Relaxed structures: YPd

A uniaxial stress strained YPd along [010]. Positive strain is tensile. The atoms and the rest of the lattice relaxed, so that the only stress is the imposed one.

YPd (Cmcm), relaxed in OFR2 (VASP):
{"group": "Cmcm", "cell": {"a": 3.702, "b": 10.403, "c": 4.521}, "sites": [["Pd", "4c", 0, 0.4152, 0.75], ["Y", "4c", 0, 0.1376, 0.75]]}

YPd (Cmcm), relaxed in HSE03 (our DFT code):
{"group": "Cmcm", "cell": {"a": 3.761, "b": 10.481, "c": 4.565}, "sites": [["Pd", "4c", 0, 0.4147, 0.75], ["Y", "4c", 0, 0.1369, 0.75]]}

YPd (Cmcm), relaxed in vdW-DF (SIESTA):
{"group": "Cmcm", "cell": {"a": 3.758, "b": 10.705, "c": 4.638}, "sites": [["Pd", "4c", 0, 0.4115, 0.75], ["Y", "4c", 0, 0.1368, 0.75]]}

YPd (Cmcm), -2.4% uniaxial strain along [010], relaxed in r2SCAN (our DFT code):
{"group": "Cmcm", "cell": {"a": 3.749, "b": 10.209, "c": 4.632}, "sites": [["Pd", "4c", 0, 0.4151, 0.75], ["Y", "4c", 0, 0.1371, 0.75]]}

YPd (Cmcm), -2.4% uniaxial strain along [010], relaxed in PBEsol (our DFT code):
{"group": "Cmcm", "cell": {"a": 3.699, "b": 10.123, "c": 4.58}, "sites": [["Pd", "4c", 0, 0.4156, 0.75], ["Y", "4c", 0, 0.1379, 0.75]]}

YPd (Cmcm), -2.4% uniaxial strain along [010], relaxed in OFR2 (VASP):
{"group": "Cmcm", "cell": {"a": 3.723, "b": 10.154, "c": 4.574}, "sites": [["Pd", "4c", 0, 0.4157, 0.75], ["Y", "4c", 0, 0.1378, 0.75]]}

YPd (Cmcm), -2.4% uniaxial strain along [010], relaxed in HSE03 (our DFT code):
{"group": "Cmcm", "cell": {"a": 3.769, "b": 10.232, "c": 4.634}, "sites": [["Pd", "4c", 0, 0.4151, 0.75], ["Y", "4c", 0, 0.1368, 0.75]]}

YPd (Cmcm), -2.4% uniaxial strain along [010], relaxed in HSE06 (our DFT code):
{"group": "Cmcm", "cell": {"a": 3.761, "b": 10.202, "c": 4.652}, "sites": [["Pd", "4c", 0, 0.4152, 0.75], ["Y", "4c", 0, 0.1366, 0.75]]}

YPd (Cmcm), -1.2% uniaxial strain along [010], relaxed in r2SCAN (our DFT code):
{"group": "Cmcm", "cell": {"a": 3.737, "b": 10.334, "c": 4.603}, "sites": [["Pd", "4c", 0, 0.4148, 0.75], ["Y", "4c", 0, 0.137, 0.75]]}

YPd (Cmcm), -1.2% uniaxial strain along [010], relaxed in PBEsol (our DFT code):
{"group": "Cmcm", "cell": {"a": 3.686, "b": 10.248, "c": 4.554}, "sites": [["Pd", "4c", 0, 0.4153, 0.75], ["Y", "4c", 0, 0.1378, 0.75]]}

YPd (Cmcm), -1.2% uniaxial strain along [010], relaxed in OFR2 (VASP):
{"group": "Cmcm", "cell": {"a": 3.711, "b": 10.279, "c": 4.547}, "sites": [["Pd", "4c", 0, 0.4154, 0.75], ["Y", "4c", 0, 0.1377, 0.75]]}

YPd (Cmcm), -1.2% uniaxial strain along [010], relaxed in HSE03 (our DFT code):
{"group": "Cmcm", "cell": {"a": 3.764, "b": 10.357, "c": 4.599}, "sites": [["Pd", "4c", 0, 0.4149, 0.75], ["Y", "4c", 0, 0.1368, 0.75]]}

YPd (Cmcm), -1.2% uniaxial strain along [010], relaxed in HSE06 (our DFT code):
{"group": "Cmcm", "cell": {"a": 3.755, "b": 10.327, "c": 4.618}, "sites": [["Pd", "4c", 0, 0.415, 0.75], ["Y", "4c", 0, 0.1367, 0.75]]}

YPd (Cmcm), +1.2% uniaxial strain along [010], relaxed in r2SCAN (our DFT code):
{"group": "Cmcm", "cell": {"a": 3.72, "b": 10.585, "c": 4.544}, "sites": [["Pd", "4c", 0, 0.4146, 0.75], ["Y", "4c", 0, 0.1369, 0.75]]}

YPd (Cmcm), +1.2% uniaxial strain along [010], relaxed in PBEsol (our DFT code):
{"group": "Cmcm", "cell": {"a": 3.667, "b": 10.497, "c": 4.501}, "sites": [["Pd", "4c", 0, 0.415, 0.75], ["Y", "4c", 0, 0.1377, 0.75]]}

YPd (Cmcm), +1.2% uniaxial strain along [010], relaxed in OFR2 (VASP):
{"group": "Cmcm", "cell": {"a": 3.695, "b": 10.529, "c": 4.49}, "sites": [["Pd", "4c", 0, 0.4151, 0.75], ["Y", "4c", 0, 0.1376, 0.75]]}

YPd (Cmcm), +1.2% uniaxial strain along [010], relaxed in HSE03 (our DFT code):
{"group": "Cmcm", "cell": {"a": 3.758, "b": 10.609, "c": 4.531}, "sites": [["Pd", "4c", 0, 0.4146, 0.75], ["Y", "4c", 0, 0.1368, 0.75]]}

YPd (Cmcm), +1.2% uniaxial strain along [010], relaxed in HSE06 (our DFT code):
{"group": "Cmcm", "cell": {"a": 3.753, "b": 10.578, "c": 4.544}, "sites": [["Pd", "4c", 0, 0.4147, 0.75], ["Y", "4c", 0, 0.1367, 0.75]]}

YPd (Cmcm), +2.4% uniaxial strain along [010], relaxed in r2SCAN (our DFT code):
{"group": "Cmcm", "cell": {"a": 3.717, "b": 10.711, "c": 4.51}, "sites": [["Pd", "4c", 0, 0.4146, 0.75], ["Y", "4c", 0, 0.1369, 0.75]]}

YPd (Cmcm), +2.4% uniaxial strain along [010], relaxed in PBEsol (our DFT code):
{"group": "Cmcm", "cell": {"a": 3.661, "b": 10.621, "c": 4.471}, "sites": [["Pd", "4c", 0, 0.4151, 0.75], ["Y", "4c", 0, 0.1376, 0.75]]}

YPd (Cmcm), +2.4% uniaxial strain along [010], relaxed in OFR2 (VASP):
{"group": "Cmcm", "cell": {"a": 3.691, "b": 10.654, "c": 4.458}, "sites": [["Pd", "4c", 0, 0.4151, 0.75], ["Y", "4c", 0, 0.1376, 0.75]]}

YPd (Cmcm), +2.4% uniaxial strain along [010], relaxed in HSE03 (our DFT code):
{"group": "Cmcm", "cell": {"a": 3.756, "b": 10.735, "c": 4.496}, "sites": [["Pd", "4c", 0, 0.4146, 0.75], ["Y", "4c", 0, 0.1368, 0.75]]}

YPd (Cmcm), +2.4% uniaxial strain along [010], relaxed in HSE06 (our DFT code):
{"group": "Cmcm", "cell": {"a": 3.751, "b": 10.704, "c": 4.509}, "sites": [["Pd", "4c", 0, 0.4147, 0.75], ["Y", "4c", 0, 0.1367, 0.75]]}

YPd (Cmcm), +2.4% uniaxial strain along [010], relaxed in vdW-DF (SIESTA):
{"group": "Cmcm", "cell": {"a": 3.752, "b": 10.964, "c": 4.572}, "sites": [["Pd", "4c", 0, 0.4113, 0.75], ["Y", "4c", 0, 0.1371, 0.75]]}

YPd (Cmcm), +2.4% uniaxial strain along [010], other dimensions held, relaxed in r2SCAN (our DFT code):
{"group": "Cmcm", "cell": {"a": 3.727, "b": 10.711, "c": 4.575}, "sites": [["Pd", "4c", 0, 0.415, 0.75], ["Y", "4c", 0, 0.1363, 0.75]]}

YPd (Cmcm), +2.4% uniaxial strain along [010], other dimensions held, relaxed in PBEsol (our DFT code):
{"group": "Cmcm", "cell": {"a": 3.675, "b": 10.621, "c": 4.528}, "sites": [["Pd", "4c", 0, 0.4155, 0.75], ["Y", "4c", 0, 0.1371, 0.75]]}

YPd (Cmcm), +2.4% uniaxial strain along [010], other dimensions held, relaxed in OFR2 (VASP):
{"group": "Cmcm", "cell": {"a": 3.702, "b": 10.654, "c": 4.52}, "sites": [["Pd", "4c", 0, 0.4155, 0.75], ["Y", "4c", 0, 0.137, 0.75]]}

YPd (Cmcm), +2.4% uniaxial strain along [010], other dimensions held, relaxed in HSE03 (our DFT code):
{"group": "Cmcm", "cell": {"a": 3.76, "b": 10.735, "c": 4.565}, "sites": [["Pd", "4c", 0, 0.415, 0.75], ["Y", "4c", 0, 0.1363, 0.75]]}

YPd (Cmcm), +2.4% uniaxial strain along [010], other dimensions held, relaxed in HSE06 (our DFT code):
{"group": "Cmcm", "cell": {"a": 3.753, "b": 10.704, "c": 4.58}, "sites": [["Pd", "4c", 0, 0.4151, 0.75], ["Y", "4c", 0, 0.1361, 0.75]]}
